Relaxed structures: LaNi2Si

In LaNi2Si, every Si atom was replaced by Ga or Ge. Each began in the structure of LaNi2Si, and the atoms and the lattice relaxed within its symmetry.

LaNi2Si (R-3m), relaxed in rev-vdW-DF2 (VASP):
{"group": "R-3m", "cell": {"a": 4.001, "c": 14.957}, "sites": [["La", "3a", 0, 0, 0], ["Ni", "6c", 0, 0, 0.1993], ["Si", "3b", 0, 0, 0.5]]}

LaNi2Si (R-3m), relaxed in vdW-DF2 (VASP):
{"group": "R-3m", "cell": {"a": 4.104, "c": 15.467}, "sites": [["La", "3a", 0, 0, 0], ["Ni", "6c", 0, 0, 0.2002], ["Si", "3b", 0, 0, 0.5]]}

LaNi2Ga (R-3m), relaxed in rev-vdW-DF2 (VASP):
{"group": "R-3m", "cell": {"a": 4.173, "c": 14.345}, "sites": [["Ga", "3b", 0, 0, 0.5], ["La", "3a", 0, 0, 0], ["Ni", "6c", 0, 0, 0.1987]]}

LaNi2Ga (R-3m), relaxed in vdW-DF2 (VASP):
{"group": "R-3m", "cell": {"a": 4.307, "c": 14.876}, "sites": [["Ga", "3b", 0, 0, 0.5], ["La", "3a", 0, 0, 0], ["Ni", "6c", 0, 0, 0.2007]]}

LaNi2Ge (R-3m), relaxed in PBEsol (our DFT code):
{"group": "R-3m", "cell": {"a": 4.071, "c": 14.658}, "sites": [["Ge", "3b", 0, 0, 0.5], ["La", "3a", 0, 0, 0], ["Ni", "6c", 0, 0, 0.1983]]}

LaNi2Ge (R-3m), relaxed in rev-vdW-DF2 (VASP):
{"group": "R-3m", "cell": {"a": 4.115, "c": 14.718}, "sites": [["Ge", "3b", 0, 0, 0.5], ["La", "3a", 0, 0, 0], ["Ni", "6c", 0, 0, 0.1998]]}

LaNi2Ge (R-3m), relaxed in vdW-DF2 (VASP):
{"group": "R-3m", "cell": {"a": 4.239, "c": 15.238}, "sites": [["Ge", "3b", 0, 0, 0.5], ["La", "3a", 0, 0, 0], ["Ni", "6c", 0, 0, 0.2015]]}

LaNi2Ga (R-3m), held on the lattice of LaNi2Si, relaxed in r2SCAN (our DFT code):
{"group": "R-3m", "cell": {"a": 3.984, "c": 15.154}, "sites": [["Ga", "3b", 0, 0, 0.5], ["La", "3a", 0, 0, 0], ["Ni", "6c", 0, 0, 0.2009]]}

LaNi2Ga (R-3m), held on the lattice of LaNi2Si, relaxed in PBEsol (our DFT code):
{"group": "R-3m", "cell": {"a": 3.972, "c": 14.874}, "sites": [["Ga", "3b", 0, 0, 0.5], ["La", "3a", 0, 0, 0], ["Ni", "6c", 0, 0, 0.2023]]}

LaNi2Ga (R-3m), held on the lattice of LaNi2Si, relaxed in rev-vdW-DF2 (VASP):
{"group": "R-3m", "cell": {"a": 4.001, "c": 14.957}, "sites": [["Ga", "3b", 0, 0, 0.5], ["La", "3a", 0, 0, 0], ["Ni", "6c", 0, 0, 0.2036]]}

LaNi2Ga (R-3m), held on the lattice of LaNi2Si, relaxed in vdW-DF2 (VASP):
{"group": "R-3m", "cell": {"a": 4.104, "c": 15.467}, "sites": [["Ga", "3b", 0, 0, 0.5], ["La", "3a", 0, 0, 0], ["Ni", "6c", 0, 0, 0.2057]]}
